Magnetic moments of Dy4MnAl12 (Im-3m)

The starting structure is that of Y4FeGa12 (Im-3m), with Y replaced by Dy, Fe replaced by Mn, and Ga replaced by Al.

Method
VASP relaxed the atoms and the lattice in PBE, with PBE PAW potentials (Al, Mn_pv, Dy_3), a 520 eV cutoff, Gaussian smearing of 0.1 eV and 5×5×5 k-points along the computed cell's own vectors. The spins are collinear and spin–orbit coupling is left out, so no moment has an orbital part. An atom's moment is the part within a sphere round it, so the atoms' moments needn't add up to the cell's. In a test, such moments on V to Ni lay typically 0.2 to 0.4 μB from measured ordered moments.

Computing times, on virtual CPUs of a shared server
Method | k-points | Work | Runs | Total CPU time
PBE (VASP) | 5×5×5 | 1 cell of 17 atoms, relaxed | 2 | 11 min
A total includes any relaxation, mostly from another method's geometry, and further runs for band edges, spin states, other properties or references, whose cells and meshes can differ.

The 4f electrons of Dy are frozen in the core, as in Dy³⁺, so no computed moment includes theirs. By Hund's rules the free ion has 10 μB, from spin and orbit together, and a crystal's field can lower that. The PBE formation energy is against the pure elements, each relaxed by the same method, and has no fitted corrections. In a test on known compounds, such values lay typically 0.05 eV per atom from measured enthalpies, and over 0.18 in one case of ten. It doesn't show whether the crystal is stable against other compounds.

Structure
The crystal is cubic, Im-3m (No. 229), with a = 8.626 Å. These and the sites are of the conventional cell, and the computed one has 17 atoms.

Element | Site | Position | Spin moment in PBE, without the 4f electrons of Dy (μB)
Al | 12d | 0, 1/4, 1/2 | 0.00
Al | 12e | 0, 0, 0.2837 | −0.01
Mn | 2a | 0, 0, 0 | 1.95
Dy | 8c | 1/4, 1/4, 1/4 | −0.02

Results
Net spin moment of the 17-atom cell, without the 4f electrons of Dy: PBE gives 2.03 μB
Formation energy: PBE gives −0.419 eV/atom
Volume: PBE gives 18.88 Å³ per atom

In PBE the state given has parallel spins, and no gap or one of under 0.1 eV. Its spins started with sizes of 4 μB on Mn. The crystal was relaxed from a start with parallel spins. No other order was tried, so the true one is left open. The relaxation kept the symmetry of the atoms and their starting spins. Any distortions of under 0.02 Å were then averaged out.